Relaxed structures: Zn3S2Te

Biaxial strain was applied to Zn3S2Te in the (001) plane. Positive strain is tensile. The atoms and the rest of the lattice relaxed, so that the only stress is the imposed one.

Zn3S2Te (I-4m2), relaxed in LDA (SIESTA):
{"group": "I-4m2", "cell": {"a": 3.932, "c": 16.372}, "sites": [["S", "4f", 0, 0.5, 0.0751], ["Te", "2d", 0, 0.5, 0.75], ["Zn", "2a", 0, 0, 0], ["Zn", "4e", 0, 0, 0.3499]]}

Zn3S2Te (I-4m2), -1.5% biaxial strain in the (001) plane, relaxed in PBE (our DFT code):
{"group": "I-4m2", "cell": {"a": 3.976, "c": 17.259}, "sites": [["S", "4f", 0, 0.5, 0.076], ["Te", "2d", 0, 0.5, 0.75], ["Zn", "2a", 0, 0, 0], ["Zn", "4e", 0, 0, 0.3477]]}

Zn3S2Te (I-4m2), -1.5% biaxial strain in the (001) plane, relaxed in r2SCAN (our DFT code):
{"group": "I-4m2", "cell": {"a": 3.941, "c": 17.05}, "sites": [["S", "4f", 0, 0.5, 0.0759], ["Te", "2d", 0, 0.5, 0.75], ["Zn", "2a", 0, 0, 0], ["Zn", "4e", 0, 0, 0.3478]]}

Zn3S2Te (I-4m2), -3% biaxial strain in the (001) plane, relaxed in PBE (our DFT code):
{"group": "I-4m2", "cell": {"a": 3.916, "c": 17.543}, "sites": [["S", "4f", 0, 0.5, 0.0762], ["Te", "2d", 0, 0.5, 0.75], ["Zn", "2a", 0, 0, 0], ["Zn", "4e", 0, 0, 0.3474]]}

Zn3S2Te (I-4m2), -3% biaxial strain in the (001) plane, relaxed in r2SCAN (our DFT code):
{"group": "I-4m2", "cell": {"a": 3.881, "c": 17.34}, "sites": [["S", "4f", 0, 0.5, 0.0762], ["Te", "2d", 0, 0.5, 0.75], ["Zn", "2a", 0, 0, 0], ["Zn", "4e", 0, 0, 0.3476]]}

Zn3S2Te (I-4m2), -4.5% biaxial strain in the (001) plane, relaxed in PBE (our DFT code):
{"group": "I-4m2", "cell": {"a": 3.855, "c": 17.822}, "sites": [["S", "4f", 0, 0.5, 0.0764], ["Te", "2d", 0, 0.5, 0.75], ["Zn", "2a", 0, 0, 0], ["Zn", "4e", 0, 0, 0.3472]]}

Zn3S2Te (I-4m2), -4.5% biaxial strain in the (001) plane, relaxed in r2SCAN (our DFT code):
{"group": "I-4m2", "cell": {"a": 3.821, "c": 17.623}, "sites": [["S", "4f", 0, 0.5, 0.0764], ["Te", "2d", 0, 0.5, 0.75], ["Zn", "2a", 0, 0, 0], ["Zn", "4e", 0, 0, 0.3473]]}

Zn3S2Te (I-4m2), -4.5% biaxial strain in the (001) plane, relaxed in LDA (SIESTA):
{"group": "I-4m2", "cell": {"a": 3.755, "c": 17.352}, "sites": [["S", "4f", 0, 0.5, 0.0761], ["Te", "2d", 0, 0.5, 0.75], ["Zn", "2a", 0, 0, 0], ["Zn", "4e", 0, 0, 0.3486]]}

Zn3S2Te (I-4m2), -4.5% biaxial strain in the (001) plane, other dimensions held, relaxed in PBE (our DFT code):
{"group": "I-4m2", "cell": {"a": 3.855, "c": 16.97}, "sites": [["S", "4f", 0, 0.5, 0.076], ["Te", "2d", 0, 0.5, 0.75], ["Zn", "2a", 0, 0, 0], ["Zn", "4e", 0, 0, 0.3481]]}

Zn3S2Te (I-4m2), -4.5% biaxial strain in the (001) plane, other dimensions held, relaxed in r2SCAN (our DFT code):
{"group": "I-4m2", "cell": {"a": 3.821, "c": 16.756}, "sites": [["S", "4f", 0, 0.5, 0.0759], ["Te", "2d", 0, 0.5, 0.75], ["Zn", "2a", 0, 0, 0], ["Zn", "4e", 0, 0, 0.3482]]}
